Relaxed structures: Y2RuIn3

One point defect at a time was put into Y2RuIn3: In-on-Ru antisite; Ru interstitial. The perfect cell has 36 atoms. Its lattice was held, and the atoms relaxed.

Y2RuIn3 (P63/mmc), relaxed in PBEsol:
{"group": "P6_3/mmc", "cell": {"a": 5.772, "c": 9.078}, "sites": [["In", "6h", 0.1655, 0.3309, 0.25], ["Ru", "2a", 0, 0, 0], ["Y", "4f", "1/3", "2/3", 0.5528]]}

A neutral In-on-Ru antisite in Y2RuIn3 (P63/mmc), 36-atom cell, relaxed in r2SCAN:
{"group": "R-3", "cell": {"a": 10.085, "c": 27.534}, "sites": [["In", "3a", 0, 0, 0], ["In", "18f", 0.0015, 0.8298, 0.9121], ["In", "18f", 0.0023, 0.8365, 0.2499], ["In", "18f", 0.0024, 0.1662, 0.4167], ["Ru", "3b", 0, 0, 0.5], ["Ru", "6c", 0, 0, 0.1671], ["Ru", "6c", 0, 0, 0.3334], ["Y", "18f", 0.0009, 0.6612, 0.0172], ["Y", "18f", 0.0019, 0.6609, 0.8143]]}

A neutral In-on-Ru antisite in Y2RuIn3 (P63/mmc), 36-atom cell, relaxed in PBEsol:
{"group": "R-3", "cell": {"a": 9.998, "c": 27.233}, "sites": [["In", "3a", 0, 0, 0], ["In", "18f", 0.0014, 0.1718, 0.9121], ["In", "18f", 0.0023, 0.8358, 0.4167], ["In", "18f", 0.0023, 0.1661, 0.2499], ["Ru", "3b", 0, 0, 0.5], ["Ru", "6c", 0, 0, 0.1671], ["Ru", "6c", 0, 0, 0.3334], ["Y", "18f", 0.0008, 0.3393, 0.0173], ["Y", "18f", 0.0018, 0.3406, 0.8143]]}

A neutral Ru interstitial in Y2RuIn3 (P63/mmc), 36-atom cell, relaxed in r2SCAN:
{"group": "P-1", "cell": {"a": 10.085, "b": 10.085, "c": 10.869, "alpha": 62.36, "beta": 62.36, "gamma": 60.0}, "sites": [["In", "2i", 0.0781, 0.7589, 0.7382], ["In", "2i", 0.0826, 0.2538, 0.7504], ["In", "2i", 0.0961, 0.9187, 0.2257], ["In", "2i", 0.2525, 0.421, 0.7411], ["In", "2i", 0.2537, 0.5794, 0.2491], ["In", "2i", 0.2662, 0.0848, 0.2271], ["In", "2i", 0.4059, 0.085, 0.7622], ["In", "2i", 0.4174, 0.5833, 0.7481], ["In", "2i", 0.422, 0.2516, 0.2448], ["Ru", "1e", 0.5, 0.5, 0], ["Ru", "2i", 0.0734, 0.0538, 0.5034], ["Ru", "2i", 0.1463, 0.1931, 0.9975], ["Ru", "2i", 0.3387, 0.3295, 0.4998], ["Y", "2i", 0.0249, 0.3606, 0.4482], ["Y", "2i", 0.1452, 0.4816, 0.0498], ["Y", "2i", 0.1782, 0.8416, 0.9432], ["Y", "2i", 0.3352, 0.9849, 0.5513], ["Y", "2i", 0.3495, 0.6941, 0.4444], ["Y", "2i", 0.4809, 0.8035, 0.0575]]}

A neutral Ru interstitial in Y2RuIn3 (P63/mmc), 36-atom cell, relaxed in PBEsol:
{"group": "P-1", "cell": {"a": 9.998, "b": 9.998, "c": 10.757, "alpha": 117.69, "beta": 90.0, "gamma": 120.0}, "sites": [["In", "2i", 0.0811, 0.4841, 0.7244], ["In", "2i", 0.0845, 0.9907, 0.7373], ["In", "2i", 0.0846, 0.8519, 0.2745], ["In", "2i", 0.2414, 0.6632, 0.2376], ["In", "2i", 0.2513, 0.1722, 0.2549], ["In", "2i", 0.2531, 0.8354, 0.7501], ["In", "2i", 0.4159, 0.4992, 0.2481], ["In", "2i", 0.4201, 0.6666, 0.7494], ["In", "2i", 0.4216, 0.1739, 0.7592], ["Ru", "1h", 0.5, 0.5, 0.5], ["Ru", "2i", 0.0541, 0.6286, 0.9969], ["Ru", "2i", 0.1938, 0.8395, 0.5029], ["Ru", "2i", 0.3289, 0.1678, 0.0003], ["Y", "2i", 0.0154, 0.1794, 0.0518], ["Y", "2i", 0.1584, 0.4798, 0.4429], ["Y", "2i", 0.1976, 0.2163, 0.5579], ["Y", "2i", 0.305, 0.456, 0.944], ["Y", "2i", 0.3616, 0.8865, 0.0523], ["Y", "2i", 0.4822, 0.1271, 0.4502]]}
